Crystal record: In4GaBN6 (Cm)

This crystal was modelled from In4GaAlN6 (Cm; itself made from In2AlN3 by substitution) by replacing Al by B.

The geometry is from r2SCAN (VASP, 520 eV cutoff) under symmetry constraints. Single-point runs followed with the hybrid HSE06 (VASP). Values from PBEsol (Quantum ESPRESSO) follow a separate relaxation.

Computing times, on virtual CPUs of a shared Intel Xeon server
Method | k-points | One run
r2SCAN (VASP) | 5×5×5 | not given
PBEsol (Quantum ESPRESSO) | 5×5×5 | 2 min on 8 CPUs
mBJ+SOC (VASP) | 5×5×5 | not given
HSE06 (VASP) | 3×3×3 | not given
One run is the wall time to compute the 12-atom cell from scratch, at fixed geometry with those k-points, plus any analysis of its bands, orbitals and charges, which differs between methods.

data_In4GaBN6
_symmetry_space_group_name_H-M 'Cm'
_symmetry_Int_Tables_number 8
_cell_length_a 5.764
_cell_length_b 10.018
_cell_length_c 5.294
_cell_angle_alpha 90
_cell_angle_beta 90.02
_cell_angle_gamma 90
loop_
_atom_site_label
_atom_site_fract_x
_atom_site_fract_y
_atom_site_fract_z
N1 0.2006 0.1332 0.8948
N2 0.3209 0.3448 0.3934
N3 0.5963 0 0.8587
N4 0.36 0 0.291
B1 0.3398 0 0.9884
Ga1 0.6456 0 0.4865
In1 0.1798 0.1555 0.4868
In2 0.3279 0.337 0.9846

Property | r2SCAN | HSE06 | PBEsol
Band gap (eV) | 0.93 | 1.66 | 0.60
Formation energy (eV/atom) | −0.277 | n/a | −0.228
Volume per atom (Å³) | 12.74 | n/a | 12.57
Harmonic-mean electron mass (m_e) | 0.112 | n/a | 0.088
Harmonic-mean hole mass (m_e) | 0.29 | n/a | 0.24

In r2SCAN the gap is direct; the valence edge is mainly N p; the conduction edge is mainly N s and In s. The tight-binding model GFN1-xTB disagrees on the volume per atom, giving 14.09 Å³.

At 0 K, the machine-learned potential PET-MAD-S 1.6 finds no imaginary vibration in a supercell of 24 atoms.